Relaxed structures: Nb2Ni

In Nb2Ni, every Nb atom was replaced by V, Cr or Ta. Each began in the structure of Nb2Ni, and the atoms and the lattice relaxed within its symmetry.

Nb2Ni (Fmmm), relaxed in AM05 (VASP):
{"group": "Fmmm", "cell": {"a": 3.536, "b": 4.185, "c": 12.314}, "sites": [["Nb", "8i", 0, 0, 0.3454], ["Ni", "4a", 0, 0, 0]]}

Nb2Ni (Fmmm), relaxed in mBEEF (VASP):
{"group": "Fmmm", "cell": {"a": 3.526, "b": 4.161, "c": 12.335}, "sites": [["Nb", "8i", 0, 0, 0.3455], ["Ni", "4a", 0, 0, 0]]}

Nb2Ni (Fmmm), relaxed in HSEsol (our DFT code):
{"group": "Fmmm", "cell": {"a": 3.515, "b": 4.138, "c": 12.265}, "sites": [["Nb", "8i", 0, 0, 0.3449], ["Ni", "4a", 0, 0, 0]]}

V2Ni (Fmmm), relaxed in HSEsol (our DFT code):
{"group": "Fmmm", "cell": {"a": 3.202, "b": 3.775, "c": 11.582}, "sites": [["Ni", "4a", 0, 0, 0], ["V", "8i", 0, 0, 0.338]]}

Cr2Ni (Fmmm), relaxed in PBEsol (our DFT code):
{"group": "Fmmm", "cell": {"a": 2.981, "b": 3.741, "c": 11.666}, "sites": [["Cr", "8i", 0, 0, 0.3356], ["Ni", "4a", 0, 0, 0]]}

Cr2Ni (Fmmm), relaxed in AM05 (VASP):
{"group": "Fmmm", "cell": {"a": 2.961, "b": 3.726, "c": 11.666}, "sites": [["Cr", "8i", 0, 0, 0.3354], ["Ni", "4a", 0, 0, 0]]}

Cr2Ni (Fmmm), relaxed in mBEEF (VASP):
{"group": "Fmmm", "cell": {"a": 2.923, "b": 3.782, "c": 11.625}, "sites": [["Cr", "8i", 0, 0, 0.3341], ["Ni", "4a", 0, 0, 0]]}

Cr2Ni (Fmmm), relaxed in r2SCAN+rVV10 (our DFT code):
{"group": "Fmmm", "cell": {"a": 2.967, "b": 3.767, "c": 11.688}, "sites": [["Cr", "8i", 0, 0, 0.3354], ["Ni", "4a", 0, 0, 0]]}

Cr2Ni (Fmmm), relaxed in HSE06 (our DFT code):
{"group": "Fmmm", "cell": {"a": 2.924, "b": 3.834, "c": 11.597}, "sites": [["Cr", "8i", 0, 0, 0.3333], ["Ni", "4a", 0, 0, 0]]}

Cr2Ni (Fmmm), relaxed in HSEsol (our DFT code):
{"group": "Fmmm", "cell": {"a": 2.907, "b": 3.785, "c": 11.507}, "sites": [["Cr", "8i", 0, 0, 0.3338], ["Ni", "4a", 0, 0, 0]]}

Ta2Ni (Fmmm), relaxed in r2SCAN (our DFT code):
{"group": "Fmmm", "cell": {"a": 3.63, "b": 4.199, "c": 12.124}, "sites": [["Ni", "4a", 0, 0, 0], ["Ta", "8i", 0, 0, 0.3451]]}

Ta2Ni (Fmmm), relaxed in PBEsol (our DFT code):
{"group": "Fmmm", "cell": {"a": 3.596, "b": 4.18, "c": 12.093}, "sites": [["Ni", "4a", 0, 0, 0], ["Ta", "8i", 0, 0, 0.345]]}

Ta2Ni (Fmmm), relaxed in r2SCAN+rVV10 (our DFT code):
{"group": "Fmmm", "cell": {"a": 3.618, "b": 4.185, "c": 12.088}, "sites": [["Ni", "4a", 0, 0, 0], ["Ta", "8i", 0, 0, 0.3452]]}

Ta2Ni (Fmmm), relaxed in HSE06 (our DFT code):
{"group": "Fmmm", "cell": {"a": 3.639, "b": 4.192, "c": 12.111}, "sites": [["Ni", "4a", 0, 0, 0], ["Ta", "8i", 0, 0, 0.3443]]}

Ta2Ni (Fmmm), relaxed in HSEsol (our DFT code):
{"group": "Fmmm", "cell": {"a": 3.601, "b": 4.155, "c": 12.037}, "sites": [["Ni", "4a", 0, 0, 0], ["Ta", "8i", 0, 0, 0.3447]]}

Cr2Ni (Fmmm), held on the lattice of Nb2Ni, relaxed in r2SCAN (our DFT code):
{"group": "Fmmm", "cell": {"a": 3.555, "b": 4.195, "c": 12.383}, "sites": [["Cr", "8i", 0, 0, 0.3343], ["Ni", "4a", 0, 0, 0]]}

Cr2Ni (Fmmm), held on the lattice of Nb2Ni, relaxed in PBEsol (our DFT code):
{"group": "Fmmm", "cell": {"a": 3.526, "b": 4.166, "c": 12.306}, "sites": [["Cr", "8i", 0, 0, 0.3337], ["Ni", "4a", 0, 0, 0]]}

Cr2Ni (Fmmm), held on the lattice of Nb2Ni, relaxed in r2SCAN+rVV10 (our DFT code):
{"group": "Fmmm", "cell": {"a": 3.545, "b": 4.182, "c": 12.348}, "sites": [["Cr", "8i", 0, 0, 0.3347], ["Ni", "4a", 0, 0, 0]]}

Cr2Ni (Fmmm), held on the lattice of Nb2Ni, relaxed in HSE06 (our DFT code):
{"group": "Fmmm", "cell": {"a": 3.541, "b": 4.173, "c": 12.364}, "sites": [["Cr", "8i", 0, 0, 0.331], ["Ni", "4a", 0, 0, 0]]}

Cr2Ni (Fmmm), held on the lattice of Nb2Ni, relaxed in HSEsol (our DFT code):
{"group": "Fmmm", "cell": {"a": 3.515, "b": 4.139, "c": 12.263}, "sites": [["Cr", "8i", 0, 0, 0.3319], ["Ni", "4a", 0, 0, 0]]}
